Crystal record: RbLaTiO4 (I4mm)

RbLaTiO4 was modelled from KLaTiO4 (I4mm; itself made from Sr2TiO4 by substitution) by replacing K by Rb.

Method
We optimised the atoms and lattice with plane-wave PBEsol in VASP, keeping the symmetry. We then ran r2SCAN+rVV10 (VASP) on the result. For comparison we relaxed it with the machine-learned potential SevenNet-l3i5.

Computing times, on virtual CPUs of a shared server
Method | k-points | One run
PBEsol (VASP) | 6×6×6 | 2.1 min on 1 CPU
r2SCAN+rVV10 (VASP) | 6×6×6 | 4.6 min on 1 CPU
SevenNet-l3i5 | n/a | under 1 s on 1 CPU
One run is the wall time to compute the 7-atom cell from scratch, at fixed geometry with those k-points, plus any analysis of its bands, orbitals and charges, which differs between methods.

The cell's proportions changed by 38% as it relaxed.

Structure
The crystal is tetragonal (I4mm). Its primitive cell in POSCAR format:
RbLaTiO4
1.0
-3.6799 0 0
0 3.6799 0
1.8399 -1.8399 -8.3802
O Rb Ti La
4 1 1 1
Direct
0.1191 0.1191 0.2381
0.8458 0.8458 0.6916
0.9807 0.4807 0.9613
0.4807 0.9807 0.9613
0.6746 0.6746 0.3492
0.0157 0.0157 0.0314
0.3835 0.3835 0.7671

Rb has 5 O at 2.76 to 2.87 Å; La has 8 O at 2.46 to 2.68 Å; Ti has 5 O at 1.73 to 1.93 Å.

Properties
Method | Band gap (eV) | Formation energy (eV/atom) | Volume per atom (Å³)
PBEsol | 2.50 | −2.967 | 16.21
SevenNet-l3i5 | n/a | −2.873 | 17.10
r2SCAN+rVV10 | 3.00 | n/a | n/a

In PBEsol the gap is direct; the valence edge is mainly O p; the conduction edge is mainly Ti d.

Stability
At 0 K, SevenNet-l3i5 finds it unstable, with imaginary vibration at the zone centre (down to 134i cm⁻¹).